Relaxed structures: InAlAsSb

Films of InAlAsSb with (11-20) faces were cut to different thicknesses. Each has the bulk's composition, and bare surfaces. Indices refer to the conventional cell of the ordered crystal (P3m1). The in-plane lattice was held at the bulk's, and all atoms relaxed.

InAlAsSb (P3m1), relaxed in LDA (Quantum ESPRESSO):
{"group": "P3m1", "cell": {"a": 4.252, "c": 7.067}, "sites": [["Al", "1a", 0, 0, 0.9843], ["As", "1b", "1/3", "2/3", 0.8894], ["In", "1b", "1/3", "2/3", 0.5198], ["Sb", "1a", 0, 0, 0.3576]]}

The (11-20) surface of InAlAsSb (P3m1), 4.3 Å film, relaxed in LDA (Quantum ESPRESSO):
8
Lattice="7.0662 0 0 0 7.3642 0 0 0 15.1307" pbc="T T F"
Sb 4.636 6.013 6.001
As 0.934 3.802 6.516
Al 6.956 5.853 7.212
In 3.366 3.97 7.347
In 3.366 0.288 7.783
Al 6.956 2.171 7.919
As 0.934 0.12 8.615
Sb 4.636 2.331 9.129

The (11-20) surface of InAlAsSb (P3m1), 6.4 Å film, relaxed in LDA (Quantum ESPRESSO):
12
Lattice="7.0662 0 0 0 7.3642 0 0 0 17.2614" pbc="T T F"
Sb 4.567 6.376 6.088
As 0.802 3.59 6.464
In 3.32 4.048 6.832
Al 6.935 5.742 7.052
As 0.9 0.008 8.631
Sb 4.625 2.37 8.631
Al 0.26 2.535 8.631
In 3.576 7.127 8.631
Al 6.935 5.742 10.209
In 3.32 4.048 10.429
As 0.802 3.59 10.797
Sb 4.567 6.376 11.173

The (11-20) surface of InAlAsSb (P3m1), 8.5 Å film, relaxed in LDA (Quantum ESPRESSO):
16
Lattice="7.0662 0 0 0 7.3642 0 0 0 19.3921" pbc="T T F"
Sb 4.571 6.292 5.927
As 0.801 3.643 6.623
In 3.31 4.111 7
Al 6.833 5.758 7.165
In 3.514 7.226 8.349
As 0.878 0.017 8.629
Sb 4.595 2.39 8.726
Al 0.215 2.473 8.682
Sb 4.595 6.072 10.666
Al 0.215 6.155 10.71
As 0.878 3.699 10.763
In 3.514 3.544 11.043
Al 6.833 2.076 12.227
In 3.31 0.429 12.392
As 0.801 7.325 12.769
Sb 4.571 2.61 13.465
